Relaxed structures: Hg4S3Te

Biaxial strain was applied to Hg4S3Te in the (001) plane. Positive strain is tensile. The atoms and the rest of the lattice relaxed, so that the only stress is the imposed one.

Hg4S3Te (I-42m), relaxed in r2SCAN (VASP):
{"group": "I-42m", "cell": {"a": 6.101, "c": 24.326}, "sites": [["Hg", "8i", 0.224, 0.224, 0.1909], ["Hg", "8i", 0.2457, 0.2457, 0.9408], ["S", "4c", 0, 0.5, 0], ["S", "4d", 0, 0.5, 0.25], ["S", "4e", 0, 0, 0.1221], ["Te", "4e", 0, 0, 0.3709]]}

Hg4S3Te (I-42m), relaxed in PBE (SIESTA):
{"group": "I-42m", "cell": {"a": 6.204, "c": 24.734}, "sites": [["Hg", "8i", 0.2249, 0.2249, 0.1913], ["Hg", "8i", 0.2426, 0.2426, 0.941], ["S", "4c", 0, 0.5, 0], ["S", "4d", 0, 0.5, 0.25], ["S", "4e", 0, 0, 0.1225], ["Te", "4e", 0, 0, 0.3715]]}

Hg4S3Te (I-42m), -1.2% biaxial strain in the (001) plane, relaxed in PBEsol (VASP):
{"group": "I-42m", "cell": {"a": 5.976, "c": 24.552}, "sites": [["Hg", "8i", 0.2243, 0.2243, 0.191], ["Hg", "8i", 0.2445, 0.2445, 0.9408], ["S", "4c", 0, 0.5, 0], ["S", "4d", 0, 0.5, 0.25], ["S", "4e", 0, 0, 0.1222], ["Te", "4e", 0, 0, 0.3712]]}

Hg4S3Te (I-42m), -1.2% biaxial strain in the (001) plane, relaxed in PBE (SIESTA):
{"group": "I-42m", "cell": {"a": 6.129, "c": 25.177}, "sites": [["Hg", "8i", 0.2244, 0.2244, 0.1912], ["Hg", "8i", 0.2428, 0.2428, 0.941], ["S", "4c", 0, 0.5, 0], ["S", "4d", 0, 0.5, 0.25], ["S", "4e", 0, 0, 0.1226], ["Te", "4e", 0, 0, 0.3716]]}

Hg4S3Te (I-42m), +1.2% biaxial strain in the (001) plane, relaxed in PBEsol (VASP):
{"group": "I-42m", "cell": {"a": 6.121, "c": 23.677}, "sites": [["Hg", "8i", 0.2255, 0.2255, 0.191], ["Hg", "8i", 0.2443, 0.2443, 0.9408], ["S", "4c", 0, 0.5, 0], ["S", "4d", 0, 0.5, 0.25], ["S", "4e", 0, 0, 0.1222], ["Te", "4e", 0, 0, 0.3711]]}

Hg4S3Te (I-42m), +1.2% biaxial strain in the (001) plane, relaxed in PBE (SIESTA):
{"group": "I-42m", "cell": {"a": 6.278, "c": 24.279}, "sites": [["Hg", "8i", 0.2257, 0.2257, 0.1913], ["Hg", "8i", 0.2423, 0.2423, 0.9411], ["S", "4c", 0, 0.5, 0], ["S", "4d", 0, 0.5, 0.25], ["S", "4e", 0, 0, 0.1226], ["Te", "4e", 0, 0, 0.3715]]}

Hg4S3Te (I-42m), +2.4% biaxial strain in the (001) plane, relaxed in PBEsol (VASP):
{"group": "I-42m", "cell": {"a": 6.194, "c": 23.234}, "sites": [["Hg", "8i", 0.2259, 0.2259, 0.1911], ["Hg", "8i", 0.2442, 0.2442, 0.9409], ["S", "4c", 0, 0.5, 0], ["S", "4d", 0, 0.5, 0.25], ["S", "4e", 0, 0, 0.1221], ["Te", "4e", 0, 0, 0.3709]]}

Hg4S3Te (I-42m), +2.4% biaxial strain in the (001) plane, relaxed in r2SCAN (VASP):
{"group": "I-42m", "cell": {"a": 6.247, "c": 23.422}, "sites": [["Hg", "8i", 0.2248, 0.2248, 0.191], ["Hg", "8i", 0.2457, 0.2457, 0.9408], ["S", "4c", 0, 0.5, 0], ["S", "4d", 0, 0.5, 0.25], ["S", "4e", 0, 0, 0.1219], ["Te", "4e", 0, 0, 0.3707]]}

Hg4S3Te (I-42m), +2.4% biaxial strain in the (001) plane, relaxed in PBE (SIESTA):
{"group": "I-42m", "cell": {"a": 6.353, "c": 23.818}, "sites": [["Hg", "8i", 0.2262, 0.2262, 0.1914], ["Hg", "8i", 0.2422, 0.2422, 0.9411], ["S", "4c", 0, 0.5, 0], ["S", "4d", 0, 0.5, 0.25], ["S", "4e", 0, 0, 0.1225], ["Te", "4e", 0, 0, 0.3714]]}

Hg4S3Te (I-42m), +2.4% biaxial strain in the (001) plane, other dimensions held, relaxed in PBEsol (VASP):
{"group": "I-42m", "cell": {"a": 6.194, "c": 24.12}, "sites": [["Hg", "8i", 0.2284, 0.2284, 0.1909], ["Hg", "8i", 0.2425, 0.2425, 0.9407], ["S", "4c", 0, 0.5, 0], ["S", "4d", 0, 0.5, 0.25], ["S", "4e", 0, 0, 0.1231], ["Te", "4e", 0, 0, 0.3722]]}

Hg4S3Te (I-42m), +2.4% biaxial strain in the (001) plane, other dimensions held, relaxed in PBE (SIESTA):
{"group": "I-42m", "cell": {"a": 6.353, "c": 24.739}, "sites": [["Hg", "8i", 0.2284, 0.2284, 0.1911], ["Hg", "8i", 0.2409, 0.2409, 0.9409], ["S", "4c", 0, 0.5, 0], ["S", "4d", 0, 0.5, 0.25], ["S", "4e", 0, 0, 0.1233], ["Te", "4e", 0, 0, 0.3725]]}
